Relaxed structures: CdSnO2

In CdSnO2, every Cd atom was replaced by Mg, Cu or Zn. Each began in the structure of CdSnO2, and the atoms and the lattice relaxed within its symmetry.

CdSnO2 (Imma), unstable to distortion according to a learned potential, relaxed in PBE+D3(BJ):
{"group": "Imma", "cell": {"a": 5.553, "b": 5.832, "c": 8.421}, "sites": [["Cd", "4e", 0, 0.25, 0.8445], ["O", "8g", 0.25, 0.0218, 0.25], ["Sn", "4e", 0, 0.25, 0.3768]]}

MgSnO2 (Imma), unstable to distortion according to a learned potential, relaxed in PBE+D3(BJ):
{"group": "Imma", "cell": {"a": 5.53, "b": 5.578, "c": 8.509}, "sites": [["Mg", "4e", 0, 0.25, 0.7851], ["O", "8g", 0.25, 0.0044, 0.25], ["Sn", "4e", 0, 0.25, 0.3761]]}

CuSnO2 (Imma), held on the lattice of CdSnO2, spin-polarized, relaxed in PBE+D3(BJ):
{"group": "Imma", "cell": {"a": 5.553, "b": 5.832, "c": 8.419}, "sites": [["Cu", "4e", 0, 0.25, 0.767], ["O", "8g", 0.25, 0.0021, 0.75], ["Sn", "4e", 0, 0.25, 0.3754]]}
